Relaxed structures: SrAg2GaGe

Films of SrAg2GaGe with (100) faces were cut to different thicknesses. Each has the bulk's composition, and bare surfaces. Indices refer to the conventional cell of the ordered crystal (I4mm). The in-plane lattice was held at the bulk's, and all atoms relaxed.

SrAg2GaGe (I4mm), relaxed in PBEsol:
{"group": "I4mm", "cell": {"a": 4.478, "c": 10.443}, "sites": [["Ag", "4b", 0, 0.5, 0.253], ["Ga", "2a", 0, 0, 0.6211], ["Ge", "2a", 0, 0, 0.3838], ["Sr", "2a", 0, 0, 0.0001]]}

The (100) surface of SrAg2GaGe (I4mm), 4.5 Å film, relaxed in PBEsol:
10
Lattice="10.4434 0 0 0 4.4783 0 0 0 15.2431" pbc="T T F"
Ga 1.204 2.239 6.149
Ag 2.498 0 6.497
Ge 9.153 2.239 6.543
Sr 5.393 2.239 6.653
Ag 7.976 0 6.895
Ag 2.754 2.239 8.348
Sr 0.171 0 8.591
Ge 3.931 0 8.7
Ag 7.72 2.239 8.746
Ga 6.425 0 9.094

The (100) surface of SrAg2GaGe (I4mm), 6.7 Å film, relaxed in PBEsol:
15
Lattice="10.4434 0 0 0 4.4783 0 0 0 17.4863" pbc="T T F"
Ge 9.045 2.239 6.225
Ag 7.962 0 6.509
Ga 1.106 2.239 6.528
Sr 5.371 2.239 6.635
Ag 2.458 0 6.831
Ge 4.227 0 8.743
Ga 6.696 0 8.743
Sr 10.362 0 8.743
Ag 2.703 2.239 8.743
Ag 8.018 2.239 8.743
Ag 2.458 0 10.655
Sr 5.371 2.239 10.851
Ag 7.962 0 10.978
Ga 1.106 2.239 10.958
Ge 9.045 2.239 11.261

The (100) surface of SrAg2GaGe (I4mm), 9.0 Å film, relaxed in PBEsol:
20
Lattice="10.4434 0 0 0 4.4783 0 0 0 19.7294" pbc="T T F"
Ag 7.947 0 6.505
Ga 0.946 2.239 6.491
Sr 5.581 2.239 6.641
Ag 2.291 0 6.714
Ge 8.926 2.239 6.651
Ge 4.241 0 8.416
Ag 2.751 2.239 8.517
Sr 10.338 0 8.83
Ga 6.692 0 8.875
Ag 7.955 2.239 9.182
Ag 2.734 0 10.548
Ga 1.47 2.239 10.854
Sr 5.117 2.239 10.899
Ag 7.973 0 11.212
Ge 9.462 2.239 11.314
Ag 7.513 2.239 13.015
Sr 0.36 0 13.088
Ge 3.704 0 13.079
Ga 6.167 0 13.239
Ag 2.725 2.239 13.224
